Relaxed structures: WSnS2Se2

Sheets with different numbers of (100) layers were taken from layered WSnS2Se2, stacked as in the bulk. Indices refer to the conventional cell of the ordered crystal (Cm). Each sheet stands free in vacuum, and its atoms and in-plane lattice relaxed.

WSnS2Se2 (Cm), relaxed in r2SCAN+rVV10:
{"group": "Cm", "cell": {"a": 12.568, "b": 3.381, "c": 6.475, "beta": 100.99}, "sites": [["S", "2a", 0.127, 0.5, 0.2544], ["S", "2a", 0.1271, 0, 0.6818], ["Se", "2a", 0.3665, 0, 0.1528], ["Se", "2a", 0.3727, 0.5, 0.5923], ["Sn", "2a", 0.0066, 0, 0.9938], ["W", "2a", 0.0062, 0.5, 0.4936]]}

WSnS2Se2 (Cm), relaxed in rVV10:
{"group": "Cm", "cell": {"a": 12.53, "b": 3.451, "c": 6.8, "beta": 103.46}, "sites": [["S", "2a", 0.1272, 0.5, 0.2632], ["S", "2a", 0.1351, 0, 0.6858], ["Se", "2a", 0.3584, 0, 0.1612], ["Se", "2a", 0.3756, 0.5, 0.5753], ["Sn", "2a", 0.4932, 0.5, 0.9903], ["W", "2a", 0.0167, 0.5, 0.4929]]}

A sheet of WSnS2Se2 (Cm), 1 layer, relaxed in r2SCAN+rVV10:
6
Lattice="6.4632 0 0 0 3.3707 0 0 0 16.37" pbc="T T F"
Se 2.338 0 6.638
Se 5.164 1.685 6.589
Sn 0.06 0 8.324
W 3.289 1.685 8.299
S 2.345 0 9.782
S 5.12 1.685 9.806

A sheet of WSnS2Se2 (Cm), 1 layer, relaxed in rVV10:
6
Lattice="6.7718 0 0 0 3.4442 0 0 0 16.37" pbc="T T F"
Se 5.272 1.722 6.521
Se 2.532 0 6.677
Sn 0.048 0 8.176
W 3.485 1.722 8.42
S 2.497 0 9.837
S 5.355 1.722 9.808

A sheet of WSnS2Se2 (Cm), 2 layers, relaxed in r2SCAN+rVV10:
12
Lattice="6.4651 0 0 0 3.3756 0 0 0 22.4582" pbc="T T F"
Se 5.249 1.688 6.541
Se 2.452 0 6.613
Sn 0.163 0 8.248
W 3.393 1.688 8.283
S 2.442 0 9.754
S 5.235 1.688 9.755
Se 0.003 0 12.725
Se 3.597 1.688 12.757
W 4.568 0 14.388
Sn 1.333 1.688 14.5
S 6.38 0 15.944
S 3.646 1.688 15.9

A sheet of WSnS2Se2 (Cm), 2 layers, relaxed in rVV10:
12
Lattice="6.7845 0 0 0 3.4455 0 0 0 22.4582" pbc="T T F"
Se 5.291 1.723 6.495
Se 2.565 0 6.678
Sn 0.068 0 8.132
W 3.51 1.723 8.42
S 2.523 0 9.847
S 5.386 1.723 9.775
Se 6.73 0 12.619
Se 3.933 1.723 12.79
Sn 1.473 1.723 14.295
W 4.92 0 14.505
S 0.005 0 15.906
S 3.957 1.723 15.945

A sheet of WSnS2Se2 (Cm), 3 layers, relaxed in r2SCAN+rVV10:
18
Lattice="6.466 0 0 0 3.3789 0 0 0 28.5464" pbc="T T F"
Se 5.35 1.689 6.5
Se 2.562 0 6.58
Sn 0.266 0 8.2
W 3.5 1.689 8.253
S 2.548 0 9.721
S 5.346 1.689 9.713
Se 0.088 0 12.674
Se 3.719 1.689 12.737
W 4.677 0 14.385
Sn 1.446 1.689 14.406
S 0.044 0 15.888
S 3.745 1.689 15.877
Se 4.864 0 18.879
Se 1.278 1.689 18.854
W 5.836 1.689 20.505
Sn 2.597 0 20.638
S 4.917 0 22.021
S 1.176 1.689 22.074

A sheet of WSnS2Se2 (Cm), 3 layers, relaxed in rVV10:
18
Lattice="6.796 0 0 0 3.4473 0 0 0 28.5464" pbc="T T F"
Se 5.281 1.724 6.491
Se 2.558 0 6.681
Sn 0.052 0 8.12
W 3.505 1.724 8.424
S 2.518 0 9.849
S 5.386 1.724 9.768
Se 6.735 0 12.594
Se 3.962 1.724 12.797
Sn 1.485 1.724 14.238
W 4.935 0 14.517
S 0.02 0 15.87
S 3.968 1.724 15.959
Se 1.414 1.724 18.706
Se 5.416 0 18.885
Sn 2.945 0 20.375
W 6.404 1.724 20.601
S 5.442 0 22.038
S 1.482 1.724 21.993
